Relaxed structures: MnNi6Zn

One point defect at a time was put into MnNi6Zn: Ni vacancy (site 1 of 2); Ni vacancy (site 2 of 2); H interstitial. The perfect cell has 24 atoms. Its lattice was held, and the atoms relaxed.

MnNi6Zn (P-6m2), spin-polarized, relaxed in r2SCAN+rVV10:
{"group": "P-6m2", "cell": {"a": 5.009, "c": 4.058}, "sites": [["Mn", "1a", 0, 0, 0], ["Ni", "3j", 0.5018, 0.0037, 0], ["Ni", "3k", 0.3408, 0.1704, 0.5], ["Zn", "1d", "1/3", "2/3", 0.5]]}

A neutral Ni vacancy (site 1 of 2) in MnNi6Zn (P-6m2), 24-atom cell, spin-polarized, relaxed in r2SCAN:
23
Lattice="5.0283 0 4.072 -2.5141 4.3546 4.072 -2.5141 -4.3546 4.072" pbc="T T T"
Ni -1.264 2.184 4.048
Mn -2.486 -4.287 4.083
Ni 1.236 -2.188 4.085
Mn -0.044 -0.058 4.061
Ni 2.505 0.002 4.096
Ni 1.234 2.163 4.061
Zn -2.466 -1.479 6.008
Ni -1.206 -3.626 6.12
Ni 1.237 -3.609 6.111
Ni 0.019 -1.497 6.111
Ni -3.722 0.732 6.105
Ni -1.284 0.733 6.105
Ni 1.276 0.737 6.102
Ni 3.746 0.741 6.108
Ni -2.491 2.857 6.096
Zn 0.002 2.902 6.108
Ni 2.514 2.881 6.114
Zn 2.562 -1.479 6.208
Ni 1.177 -2.182 8.15
Ni -2.515 0.024 8.131
Mn -0.007 0.004 8.144
Ni 2.479 0.072 8.138
Ni 1.257 2.204 8.155

A neutral Ni vacancy (site 1 of 2) in MnNi6Zn (P-6m2), 24-atom cell, spin-polarized, relaxed in PBEsol:
23
Lattice="4.976 0 4.0449 -2.488 4.3093 4.0449 -2.488 -4.3093 4.0449" pbc="T T T"
Mn -0.034 -0.051 4.038
Ni 1.227 2.14 4.029
Ni -1.25 2.156 4.025
Mn -2.461 -4.254 4.051
Ni 1.212 -2.163 4.057
Ni 2.484 0.004 4.065
Zn -2.443 -1.461 5.973
Ni -1.218 -3.589 6.067
Ni 1.233 -3.577 6.064
Ni 0.013 -1.458 6.062
Ni -3.707 0.718 6.072
Ni -1.262 0.72 6.071
Ni 1.252 0.721 6.062
Ni 3.72 0.725 6.067
Ni -2.477 2.85 6.068
Zn 0.002 2.872 6.067
Ni 2.489 2.864 6.073
Zn 2.531 -1.463 6.162
Ni 1.184 -2.166 8.094
Ni -2.497 0.032 8.078
Mn 0.001 -0.001 8.09
Ni 2.468 0.058 8.086
Ni 1.248 2.176 8.106

A neutral Ni vacancy (site 2 of 2) in MnNi6Zn (P-6m2), 24-atom cell, spin-polarized, relaxed in r2SCAN:
23
Lattice="5.0283 0 4.072 -2.5141 4.3546 4.072 -2.5141 -4.3546 4.072" pbc="T T T"
Ni -1.25 -2.181 4.062
Ni 1.219 -2.165 4.056
Mn -0.003 0.002 4.072
Ni 2.485 0.027 4.088
Ni -1.269 2.171 4.079
Ni 1.263 2.173 4.082
Ni -1.222 -3.612 6.094
Zn -2.503 -1.458 6.108
Ni 0.003 -1.491 6.122
Zn 2.484 -1.535 6.103
Ni -3.677 0.747 6.096
Ni -1.244 0.743 6.12
Ni 1.281 0.721 6.137
Ni 3.763 0.706 6.096
Ni 2.543 2.811 6.12
Ni -2.498 2.885 6.079
Zn 0.057 2.971 6.113
Ni 1.219 -2.165 8.148
Ni -2.544 0.027 8.14
Ni 2.514 0.013 8.137
Ni 1.255 2.178 8.144
Mn -0.047 0.023 8.237
Mn -0.043 0.029 12.123

A neutral Ni vacancy (site 2 of 2) in MnNi6Zn (P-6m2), 24-atom cell, spin-polarized, relaxed in PBEsol:
23
Lattice="4.976 0 4.0449 -2.488 4.3093 4.0449 -2.488 -4.3093 4.0449" pbc="T T T"
Ni -1.231 -2.167 4.041
Ni 1.222 -2.155 4.031
Mn -0.001 0 4.045
Ni 2.477 0.019 4.059
Ni -1.252 2.15 4.055
Ni -1.222 -3.577 6.063
Ni -0.001 -1.462 6.072
Zn 2.451 -1.517 6.066
Zn -2.485 -1.438 6.067
Ni -3.69 0.725 6.058
Ni -1.233 0.735 6.075
Ni 1.252 0.72 6.084
Ni 3.723 0.701 6.06
Ni 2.503 2.833 6.077
Ni -2.486 2.865 6.05
Zn 0.051 2.945 6.069
Ni -1.227 -2.16 8.094
Ni 1.215 -2.163 8.089
Ni -2.495 0.029 8.09
Mn -0.027 0.013 8.147
Ni 2.488 0.009 8.08
Ni 1.249 2.152 8.09
Mn -0.025 0.017 12.078

A neutral H interstitial in MnNi6Zn (P-6m2), 24-atom cell, spin-polarized, relaxed in r2SCAN:
{"group": "R3", "cell": {"a": 8.709, "c": 12.216}, "sites": [["H", "3a", 0, 0, 0.9021], ["Mn", "9b", 0.0003, 0.3347, 0.9835], ["Ni", "9b", 0, 0.1628, 0.1506], ["Ni", "9b", 0, 0.1626, 0.4833], ["Ni", "9b", 0.0002, 0.8354, 0.6494], ["Ni", "9b", 0.1646, 0.1644, 0.3167], ["Ni", "9b", 0.1653, 0.6667, 0.651], ["Ni", "9b", 0.1661, 0.0001, 0.815], ["Zn", "9b", 0.0005, 0.6671, 0.1498]]}

A neutral H interstitial in MnNi6Zn (P-6m2), 24-atom cell, spin-polarized, relaxed in PBEsol:
{"group": "R3", "cell": {"a": 8.619, "c": 12.135}, "sites": [["H", "3a", 0, 0, 0.2475], ["Mn", "9b", 0.0003, 0.3349, 0.3301], ["Ni", "9b", 0.0002, 0.8355, 0.9959], ["Ni", "9b", 0.0004, 0.165, 0.4974], ["Ni", "9b", 0.1646, 0.1644, 0.6635], ["Ni", "9b", 0.1647, 0.0003, 0.8299], ["Ni", "9b", 0.165, 0.4983, 0.8282], ["Ni", "9b", 0.1656, 0.6667, 0.9979], ["Zn", "9b", 0.0002, 0.6667, 0.4967]]}

A neutral H interstitial in MnNi6Zn (P-6m2), 24-atom cell, spin-polarized, relaxed in r2SCAN+rVV10:
{"group": "R3", "cell": {"a": 8.675, "c": 12.173}, "sites": [["H", "3a", 0, 0, 0.2487], ["Mn", "9b", 0.0003, 0.3346, 0.3301], ["Ni", "9b", 0, 0.1627, 0.83], ["Ni", "9b", 0.0001, 0.1629, 0.4972], ["Ni", "9b", 0.0002, 0.8353, 0.9961], ["Ni", "9b", 0.1646, 0.1645, 0.6634], ["Ni", "9b", 0.1652, 0.6667, 0.9977], ["Ni", "9b", 0.1662, 0, 0.1616], ["Zn", "9b", 0.0004, 0.667, 0.4965]]}
